Relaxed structures: HfN

Films of HfN with (10-10) faces were cut to different thicknesses. Each has the bulk's composition, and bare surfaces. The in-plane lattice was held at the bulk's, and all atoms relaxed.

HfN (P63/mmc), relaxed in r2SCAN (VASP):
{"group": "P6_3/mmc", "cell": {"a": 3.133, "c": 5.415}, "sites": [["Hf", "2c", "1/3", "2/3", 0.25], ["N", "2a", 0, 0, 0]]}

The (10-10) surface of HfN (P63/mmc), 5.4 Å film, relaxed in r2SCAN (VASP):
8
Lattice="3.1328 0 0 0 5.4158 0 0 0 17.5017" pbc="T T F"
Hf 0 1.354 6.759
N 1.566 0.011 7.353
N 1.566 2.697 7.353
Hf 0 4.062 8.164
Hf 1.566 1.354 9.338
N 0 2.719 10.149
N 0 5.405 10.149
Hf 1.566 4.062 10.743

The (10-10) surface of HfN (P63/mmc), 8.1 Å film, relaxed in r2SCAN (VASP):
12
Lattice="3.1328 0 0 0 5.4158 0 0 0 20.2027" pbc="T T F"
Hf 0 1.354 6.706
N 1.566 0.001 7.358
N 1.566 2.707 7.358
Hf 0 4.062 8.19
Hf 1.566 1.354 9.23
N 0 0 10.101
N 0 2.708 10.101
Hf 1.566 4.062 10.972
Hf 0 1.354 12.013
N 1.566 2.709 12.845
N 1.566 5.415 12.845
Hf 0 4.062 13.497

The (10-10) surface of HfN (P63/mmc), 10.8 Å film, relaxed in r2SCAN (VASP):
16
Lattice="3.1328 0 0 0 5.4158 0 0 0 22.9038" pbc="T T F"
Hf 0 1.354 6.695
N 1.566 0.001 7.349
N 1.566 2.706 7.349
Hf 0 4.062 8.181
Hf 1.566 1.354 9.217
N 0 2.719 10.096
N 0 5.405 10.096
Hf 1.566 4.062 10.975
Hf 0 1.354 11.929
N 1.566 0.011 12.808
N 1.566 2.697 12.808
Hf 0 4.062 13.687
Hf 1.566 1.354 14.722
N 0 2.709 15.554
N 0 5.414 15.554
Hf 1.566 4.062 16.209
